Relaxed structures: Zr3InN2

One point defect at a time was put into Zr3InN2: N vacancy; Zr vacancy (3-fold site); Zr-on-In antisite. The perfect cell has 36 atoms. Its lattice was held, and the atoms relaxed.

Zr3InN2 (P63/mmc), relaxed in r2SCAN+D3(BJ)-ATM:
{"group": "P6_3/mmc", "cell": {"a": 3.249, "c": 20.328}, "sites": [["In", "2b", 0, 0, 0.25], ["N", "4f", "1/3", "2/3", 0.0643], ["Zr", "2a", 0, 0, 0], ["Zr", "4f", "1/3", "2/3", 0.6281]]}

A neutral N vacancy in Zr3InN2 (P63/mmc), 36-atom cell, relaxed in r2SCAN:
{"group": "P31m", "cell": {"a": 5.642, "c": 20.382}, "sites": [["In", "3c", 0, 0.3306, 0.7497], ["In", "3c", 0, 0.3334, 0.2494], ["N", "1a", 0, 0, 0.0639], ["N", "2b", "1/3", "2/3", 0.0637], ["N", "2b", "1/3", "2/3", 0.4367], ["N", "3c", 0, 0.6643, 0.5659], ["N", "3c", 0, 0.6664, 0.9354], ["Zr", "1a", 0, 0, 0.6256], ["Zr", "1a", 0, 0, 0.8718], ["Zr", "2b", "1/3", "2/3", 0.6284], ["Zr", "2b", "1/3", "2/3", 0.8712], ["Zr", "3c", 0, 0.3334, 0.9995], ["Zr", "3c", 0, 0.3462, 0.5017], ["Zr", "3c", 0, 0.6547, 0.3723], ["Zr", "3c", 0, 0.6665, 0.1274]]}

A neutral N vacancy in Zr3InN2 (P63/mmc), 36-atom cell, relaxed in PBEsol:
{"group": "P31m", "cell": {"a": 5.608, "c": 20.151}, "sites": [["In", "3c", 0, 0.6665, 0.7505], ["In", "3c", 0, 0.6694, 0.2502], ["N", "1a", 0, 0, 0.9348], ["N", "2b", "1/3", "2/3", 0.5644], ["N", "2b", "1/3", "2/3", 0.935], ["N", "3c", 0, 0.3336, 0.0658], ["N", "3c", 0, 0.3352, 0.4336], ["Zr", "1a", 0, 0, 0.1275], ["Zr", "1a", 0, 0, 0.3748], ["Zr", "2b", "1/3", "2/3", 0.1281], ["Zr", "2b", "1/3", "2/3", 0.3718], ["Zr", "3c", 0, 0.3335, 0.8731], ["Zr", "3c", 0, 0.344, 0.6275], ["Zr", "3c", 0, 0.6535, 0.4984], ["Zr", "3c", 0, 0.6665, 0.0004]]}

A neutral N vacancy in Zr3InN2 (P63/mmc), 36-atom cell, relaxed in r2SCAN+D3(BJ)-ATM:
{"group": "P31m", "cell": {"a": 5.627, "c": 20.328}, "sites": [["In", "3c", 0, 0.3306, 0.7497], ["In", "3c", 0, 0.3335, 0.2495], ["N", "1a", 0, 0, 0.064], ["N", "2b", "1/3", "2/3", 0.0638], ["N", "2b", "1/3", "2/3", 0.4365], ["N", "3c", 0, 0.6643, 0.5659], ["N", "3c", 0, 0.6664, 0.9353], ["Zr", "1a", 0, 0, 0.6258], ["Zr", "1a", 0, 0, 0.8717], ["Zr", "2b", "1/3", "2/3", 0.6286], ["Zr", "2b", "1/3", "2/3", 0.8711], ["Zr", "3c", 0, 0.3333, 0.9995], ["Zr", "3c", 0, 0.3458, 0.5017], ["Zr", "3c", 0, 0.6553, 0.3722], ["Zr", "3c", 0, 0.6665, 0.1276]]}

A neutral Zr vacancy (3-fold site) in Zr3InN2 (P63/mmc), 36-atom cell, relaxed in r2SCAN:
{"group": "P31m", "cell": {"a": 5.642, "c": 20.382}, "sites": [["In", "3c", 0, 0.334, 0.2486], ["In", "3c", 0, 0.3372, 0.7525], ["N", "1a", 0, 0, 0.0661], ["N", "1a", 0, 0, 0.4359], ["N", "2b", "1/3", "2/3", 0.0635], ["N", "2b", "1/3", "2/3", 0.4358], ["N", "3c", 0, 0.6459, 0.9343], ["N", "3c", 0, 0.6662, 0.5643], ["Zr", "1a", 0, 0, 0.6308], ["Zr", "2b", "1/3", "2/3", 0.6276], ["Zr", "2b", "1/3", "2/3", 0.8767], ["Zr", "3c", 0, 0.3233, 0], ["Zr", "3c", 0, 0.3321, 0.4999], ["Zr", "3c", 0, 0.666, 0.1251], ["Zr", "3c", 0, 0.6668, 0.3711]]}

A neutral Zr vacancy (3-fold site) in Zr3InN2 (P63/mmc), 36-atom cell, relaxed in PBEsol:
{"group": "P31m", "cell": {"a": 5.608, "c": 20.151}, "sites": [["In", "3c", 0, 0.6649, 0.2473], ["In", "3c", 0, 0.6661, 0.7514], ["N", "1a", 0, 0, 0.5654], ["N", "1a", 0, 0, 0.9333], ["N", "2b", "1/3", "2/3", 0.5654], ["N", "2b", "1/3", "2/3", 0.9356], ["N", "3c", 0, 0.3336, 0.4346], ["N", "3c", 0, 0.3503, 0.0662], ["Zr", "1a", 0, 0, 0.3702], ["Zr", "2b", "1/3", "2/3", 0.1229], ["Zr", "2b", "1/3", "2/3", 0.3728], ["Zr", "3c", 0, 0.3333, 0.6283], ["Zr", "3c", 0, 0.334, 0.8753], ["Zr", "3c", 0, 0.6677, 0.5001], ["Zr", "3c", 0, 0.6769, 0.0003]]}

A neutral Zr vacancy (3-fold site) in Zr3InN2 (P63/mmc), 36-atom cell, relaxed in r2SCAN+D3(BJ)-ATM:
{"group": "P31m", "cell": {"a": 5.627, "c": 20.328}, "sites": [["In", "3c", 0, 0.334, 0.2486], ["In", "3c", 0, 0.3363, 0.7526], ["N", "1a", 0, 0, 0.0662], ["N", "1a", 0, 0, 0.4358], ["N", "2b", "1/3", "2/3", 0.0635], ["N", "2b", "1/3", "2/3", 0.4357], ["N", "3c", 0, 0.6466, 0.9341], ["N", "3c", 0, 0.6663, 0.5644], ["Zr", "1a", 0, 0, 0.6309], ["Zr", "2b", "1/3", "2/3", 0.6278], ["Zr", "2b", "1/3", "2/3", 0.8764], ["Zr", "3c", 0, 0.3233, 0.9999], ["Zr", "3c", 0, 0.3322, 0.4999], ["Zr", "3c", 0, 0.666, 0.1253], ["Zr", "3c", 0, 0.6668, 0.371]]}

A neutral Zr-on-In antisite in Zr3InN2 (P63/mmc), 36-atom cell, relaxed in r2SCAN:
{"group": "P-62m", "cell": {"a": 5.642, "c": 20.382}, "sites": [["In", "1a", 0, 0, 0], ["In", "2c", "1/3", "2/3", 0], ["In", "2d", "1/3", "2/3", 0.5], ["N", "6i", 0, 0.3313, 0.3129], ["N", "6i", 0, 0.6672, 0.1851], ["Zr", "1b", 0, 0, 0.5], ["Zr", "2e", 0, 0, 0.2488], ["Zr", "4h", "1/3", "2/3", 0.2487], ["Zr", "6i", 0, 0.3342, 0.1216], ["Zr", "6i", 0, 0.6619, 0.3784]]}

A neutral Zr-on-In antisite in Zr3InN2 (P63/mmc), 36-atom cell, relaxed in PBEsol:
{"group": "P-62m", "cell": {"a": 5.608, "c": 20.151}, "sites": [["In", "1b", 0, 0, 0.5], ["In", "2c", "1/3", "2/3", 0], ["In", "2d", "1/3", "2/3", 0.5], ["N", "6i", 0, 0.3327, 0.3157], ["N", "6i", 0, 0.668, 0.1853], ["Zr", "1a", 0, 0, 0], ["Zr", "2e", 0, 0, 0.2506], ["Zr", "4h", "1/3", "2/3", 0.2508], ["Zr", "6i", 0, 0.3365, 0.1217], ["Zr", "6i", 0, 0.6658, 0.3776]]}

A neutral Zr-on-In antisite in Zr3InN2 (P63/mmc), 36-atom cell, relaxed in r2SCAN+D3(BJ)-ATM:
{"group": "P-62m", "cell": {"a": 5.627, "c": 20.328}, "sites": [["In", "1a", 0, 0, 0], ["In", "2c", "1/3", "2/3", 0], ["In", "2d", "1/3", "2/3", 0.5], ["N", "6i", 0, 0.3315, 0.3131], ["N", "6i", 0, 0.6672, 0.1851], ["Zr", "1b", 0, 0, 0.5], ["Zr", "2e", 0, 0, 0.2489], ["Zr", "4h", "1/3", "2/3", 0.2487], ["Zr", "6i", 0, 0.3341, 0.1215], ["Zr", "6i", 0, 0.6619, 0.3787]]}
